Computed properties of In4GaTe3Se2 (R-3m)

The starting structure is that of InTe (Fm-3m), with 1/5 of the In replaced by Ga and 2/5 of the Te replaced by Se in one ordered arrangement.

The geometry is from r2SCAN (our DFT code, 500 eV cutoff) under symmetry constraints. Values from PBEsol (our DFT code) and the machine-learned potential PET-OMat-S follow a separate relaxation.

Computing times, on virtual CPUs of a shared AMD EPYC server
Method | k-points | One run
r2SCAN (our DFT code) | 8×8×8 | 97 s on 2 CPUs
r2SCAN (VASP) | 8×8×8 | not given
PBEsol (our DFT code) | 8×8×8 | 94 s on 1 CPU
r2SCAN+SOC (our DFT code) | 8×8×8 | 1.8 min on 4 CPUs
HSE06 (our DFT code) | 8×8×8 | 66 s on 16 CPUs
HISS (our DFT code) | 8×8×8 | 2.1 min on 16 CPUs
PET-OMat-S | n/a | under 1 s on 1 CPU
One run is the wall time to compute the 10-atom cell from scratch, at fixed geometry with those k-points, plus any analysis of its bands, orbitals and charges, which differs between methods.

The density of states is a broadened average over interpolated bands, and can be 20% or more from the value at the Fermi level itself.

The crystal is trigonal (R-3m). Its primitive cell in fractional coordinates:
a, b, c = 4.246, 4.246, 17.609 Å; α, β, γ = 96.93°, 90°, 120°
Ga 0.5 0 0.5
Se 0.401 0.8021 0.2031
Se 0.599 0.1979 0.7969
In 0.2976 0.5952 0.8928
In 0.7024 0.4048 0.1072
In 0.0993 0.1987 0.298
In 0.9007 0.8013 0.702
Te 0 0 0
Te 0.8005 0.6011 0.4016
Te 0.1995 0.3989 0.5984

Formation energy (eV/atom): r2SCAN gives −0.403, PBEsol gives −0.322, PET-OMat-S gives −0.329
Volume per atom (Å³): r2SCAN gives 27.23, PBEsol gives 26.34, PET-OMat-S gives 28.15
Bulk modulus (GPa): PBEsol gives 53, PET-OMat-S gives 42
Density of states at E_F (states/eV per atom): r2SCAN gives 0.45, PBEsol gives 0.46
Shear modulus (GPa): PBEsol gives 20, PET-OMat-S gives 15
Debye temperature from elasticity (K): PBEsol gives 191, PET-OMat-S gives 169
Highest phonon at Γ (cm⁻¹): PBEsol gives 134, PET-OMat-S gives 122

It has no band gap in r2SCAN. It has none in HSE06 or HISS either. With 11×11×11 k-points in place of 8×8×8, r2SCAN gives a density of states at E_F of 0.41 states/eV per atom.

At 0 K, PBEsol finds no imaginary vibration at the zone centre.